Relaxed structures: Co5In2Ni

In Co5In2Ni, a fraction x of the In atoms was replaced by Rh. Every composition used one cell of 16 atoms with 4 of these sites, and the atoms and the lattice relaxed.

Co5In2Ni (Cm), spin-polarized, relaxed in PBEsol:
{"group": "Cm", "cell": {"a": 4.735, "b": 2.737, "c": 16.25, "beta": 95.55}, "sites": [["Co", "2a", 0.0001, 0.5, 0.5006], ["Co", "2a", 0.0004, 0, 0.0006], ["Co", "2a", 0.1288, 0, 0.3877], ["Co", "2a", 0.3711, 0, 0.1121], ["Co", "2a", 0.3713, 0.5, 0.6134], ["In", "2a", 0.25, 0.5, 0.2502], ["In", "2a", 0.2502, 0, 0.7506], ["Ni", "2a", 0.1282, 0.5, 0.8847]]}

Co10InRh3Ni2 (Pm), spin-polarized, relaxed in r2SCAN:
{"group": "Pm", "cell": {"a": 4.432, "b": 2.64, "c": 16.636, "beta": 93.58}, "sites": [["Co", "1a", 0.1507, 0, 0.3844], ["Co", "1a", 0.5104, 0, 0.5036], ["Co", "1a", 0.6224, 0, 0.879], ["Co", "1a", 0.8831, 0, 0.6228], ["Co", "1a", 0.9911, 0, 0.9955], ["Co", "1b", 0.0102, 0.5, 0.503], ["Co", "1b", 0.1243, 0.5, 0.8788], ["Co", "1b", 0.3831, 0.5, 0.6228], ["Co", "1b", 0.4907, 0.5, 0.997], ["Co", "1b", 0.6332, 0.5, 0.3874], ["In", "1a", 0.741, 0, 0.2457], ["Ni", "1a", 0.3469, 0, 0.1151], ["Ni", "1b", 0.866, 0.5, 0.1117], ["Rh", "1a", 0.2524, 0, 0.7506], ["Rh", "1b", 0.2421, 0.5, 0.2521], ["Rh", "1b", 0.7526, 0.5, 0.7506]]}

Co5Rh2Ni (Cm), spin-polarized, relaxed in PBEsol:
{"group": "Cm", "cell": {"a": 4.411, "b": 2.547, "c": 16.357, "beta": 95.16}, "sites": [["Co", "2a", 0.0001, 0.5, 0.4999], ["Co", "2a", 0.0003, 0, 0.0009], ["Co", "2a", 0.1268, 0, 0.3807], ["Co", "2a", 0.3729, 0, 0.1189], ["Co", "2a", 0.3738, 0.5, 0.6199], ["Ni", "2a", 0.1266, 0.5, 0.8802], ["Rh", "2a", 0.2496, 0, 0.7492], ["Rh", "2a", 0.25, 0.5, 0.2502]]}
